Crystal record: TaNbSe2Te2 (P-6m2)

The starting structure is that of TaSe2 (P6_3/mmc), with half of the Se replaced by Te and half of the Ta replaced by Nb in one ordered arrangement.

We optimised the atoms and lattice with plane-wave PBE+D3(BJ) in GPAW, keeping the symmetry.

Computing times, on virtual CPUs of a shared server
Method | k-points | One run
PBE+D3(BJ) (GPAW) | 13×13×3 | 79 s on 2 CPUs
r2SCAN (VASP) | 13×13×3 | not given
One run is the wall time to compute the 6-atom cell from scratch, at fixed geometry with those k-points, plus any analysis of its bands, orbitals and charges, which differs between methods.

The density of states is a broadened average over interpolated bands, and can be 20% or more from the value at the Fermi level itself.

The crystal is hexagonal (P-6m2). Its primitive cell in extended XYZ format, in Å:
6
Lattice="3.505 0 0 -1.7525 3.0354 0 0 0 13.078" pbc="T T T"
Se 0 2.024 11.432
Se 0 2.024 1.646
Nb 0 0 0
Te 0 0 8.439
Te 0 0 4.639
Ta 0 2.024 6.539

Method | Formation energy (eV/atom) | Volume per atom (Å³) | Density of states at E_F (states/eV per atom)
PBE+D3(BJ) | −0.577 | 23.19 | 1.05

It has no band gap in PBE+D3(BJ), and the states at the Fermi level are mainly Ta d, Nb d and Te p.